Orthorhombic PrFe3Ni6As5 from first principles

The starting structure is that of SrNi9P5 (P63/mmc), with Sr replaced by Pr, the Ni on one of its sites replaced by Fe, and P replaced by As.

Method
VASP relaxed the atoms and the lattice in PBE, with PBE PAW potentials (Fe_pv, Ni_pv, As, Pr_3), a 520 eV cutoff, Gaussian smearing of 0.1 eV and 5×5×3 k-points along the computed cell's own vectors. The spins are collinear and spin–orbit coupling is left out, so no moment has an orbital part. An atom's moment is the part within a sphere round it, so the atoms' moments needn't add up to the cell's. In a test, such moments on V to Ni lay typically 0.2 to 0.4 μB from measured ordered moments. In a test, a search of spin orders like the one below ended with antiparallel spins for three in four known antiferromagnets, and with parallel ones for seven in eight ferromagnets.

Computing times, on virtual CPUs of a shared server
Method | k-points | Work | Runs | Total CPU time
PBE (VASP) | 5×5×3 | 1 cell of 30 atoms, relaxed | 8 | 14 h
A total includes any relaxation, mostly from another method's geometry, and further runs for band edges, spin states, other properties or references, whose cells and meshes can differ.

The relaxed crystal lies within 0.1 Å of the higher symmetry P63/mmc. In a test of crystals so near a higher symmetry, about one in twenty had stopped over 1 meV per atom short of its minimum. The 4f electrons of Pr are frozen in the core, as in Pr³⁺, so no computed moment includes theirs. By Hund's rules the free ion has 3.2 μB, from spin and orbit together, and a crystal's field can lower that. The PBE formation energy is against the pure elements, each relaxed by the same method, and has no fitted corrections. In a test on known compounds, such values lay typically 0.05 eV per atom from measured enthalpies, and over 0.18 in one case of ten. It doesn't show whether the crystal is stable against other compounds.

Results
Net spin moment of the 30-atom cell, without the 4f electrons of Pr: PBE gives 0.00 μB
Formation energy: PBE gives −0.358 eV/atom
Volume: PBE gives 14.43 Å³ per atom

In PBE the state given has antiparallel spins that cancel, and no gap or one of under 0.1 eV. Its spins started with sizes of 3 μB on Fe. The crystal was first relaxed from a start with parallel spins, and two other patterns of signs were then tried at that geometry. The lower lay 21 meV per atom of Fe below the first state, so it was relaxed in its turn and is the one given. The first had parallel spins, with a net moment of 4.01 μB for this cell. An order that wasn't tried may lie lower. The relaxation kept the symmetry of the atoms and their starting spins. Any distortions of under 0.02 Å were then averaged out. The crystal started in the space group P63/mmc and ended in Ama2. That change may belong to this one state at 0 K, and need not be seen in a sample.

Structure
The crystal is orthorhombic (Ama2). Its 30-atom cell in JSON:
{"lattice_angstrom": [[6.988, 0.0012, 0.0], [-3.493, 6.05, 0.0], [0.0, 0.0, 10.2395]], "species": ["Fe", "Fe", "Fe", "Fe", "Fe", "Fe", "Ni", "Ni", "Ni", "Ni", "Ni", "Ni", "Ni", "Ni", "Ni", "Ni", "Ni", "Ni", "As", "As", "As", "As", "As", "As", "As", "As", "As", "As", "Pr", "Pr"], "fractional": [[0.4113, 0.2056, 0.75], [0.2051, 0.41, 0.25], [0.2053, 0.7938, 0.25], [0.7949, 0.2049, 0.75], [0.7947, 0.5886, 0.75], [0.5887, 0.7942, 0.25], [0.0794, 0.5396, 0.6137], [0.54, 0.0801, 0.1128], [0.5397, 0.4602, 0.1146], [0.46, 0.5401, 0.6128], [0.4603, 0.9205, 0.6146], [0.9206, 0.4602, 0.3863], [0.54, 0.0801, 0.3872], [0.9206, 0.4602, 0.1137], [0.5397, 0.4602, 0.3854], [0.46, 0.5401, 0.8872], [0.0794, 0.5396, 0.8863], [0.4603, 0.9205, 0.8854], [0.6856, 0.8417, 0.75], [0.8431, 0.6859, 0.25], [0.842, 0.1568, 0.25], [0.1569, 0.8428, 0.75], [0.158, 0.3148, 0.75], [0.3144, 0.1561, 0.25], [0.6663, 0.3342, 0.5673], [0.3337, 0.6679, 0.0673], [0.3337, 0.6679, 0.4327], [0.6663, 0.3342, 0.9327], [0.0, 0.9996, 0.5], [0.0, 0.9996, 0.0]]}

Spin moments in μB, without the 4f electrons of Pr, in the same order of atoms:
PBE: 1.07 1.33 −1.00 −1.33 1.00 −1.07 −0.05 −0.10 0.00 0.10 0.00 0.05 −0.10 0.05 0.00 0.10 −0.05 0.00 0.00 0.03 0.00 −0.03 0.00 0.00 0.00 0.00 0.00 0.00 0.00 0.00